Sr2HgB2O6 (R-3m)

Sr2HgB2O6 was derived from Ba2HgB2O6 (R-3m; itself made from Ba2MgB2O6 by substitution) by replacing Ba by Sr.

Structure relaxed by r2SCAN in the program VASP. Also run on that structure: the hybrid HSE06@PBE (GPAW). Relaxed separately: PBE (Quantum ESPRESSO) and the machine-learned potential MACE-MPA-0.

Computing times, on virtual CPUs of a shared server
Method | k-points | One run
r2SCAN (VASP) | 6×6×6 | not given
r2SCAN (GPAW) | 6×6×6 | 6.1 min on 8 CPUs
PBE (Quantum ESPRESSO) | 6×6×6 | not given
mBJ (VASP) | 6×6×6 | not given
HSE06@PBE (GPAW) | 3×3×3 | 2.6 min on 4 CPUs
MACE-MPA-0 | n/a | under 1 s on 1 CPU
One run is the wall time to compute the 11-atom cell from scratch, at fixed geometry with those k-points, plus any analysis of its bands, orbitals and charges, which differs between methods.

Spin-orbit coupling is left out of the properties listed below, though the crystal holds Hg.

The crystal is trigonal (R-3m). Its primitive cell in POSCAR format:
Sr2HgB2O6
1.0
2.6332 1.5203 6.025
-2.6332 1.5203 6.025
0 -3.0405 6.025
B O Sr Hg
2 6 2 1
Direct
0.5759 0.5759 0.5759
0.4241 0.4241 0.4241
0.2749 0.7295 0.2749
0.7295 0.2749 0.2749
0.2749 0.2749 0.7295
0.7251 0.7251 0.2705
0.2705 0.7251 0.7251
0.7251 0.2705 0.7251
0.2102 0.2102 0.2102
0.7898 0.7898 0.7898
0 0 0

Hg has 6 O at 2.36 Å; B has 3 O at 1.38 Å.

Property | r2SCAN | HSE06@PBE | PBE | MACE-MPA-0
Band gap (eV) | 1.91 | 3.13 | 1.18 | n/a
Formation energy (eV/atom) | −2.484 | n/a | −2.252 | −2.403
Volume per atom (Å³) | 13.16 | n/a | 13.55 | 13.67
Bulk modulus (GPa) | n/a | n/a | n/a | 89
Harmonic-mean electron mass (m_e) | 0.382 | n/a | 0.360 | n/a

In r2SCAN the gap is direct; the valence edge is mainly O p. mBJ in the program VASP disagrees on the harmonic-mean electron mass, giving 0.492 m_e.

At 0 K, MACE-MPA-0 finds no imaginary vibration at the zone centre.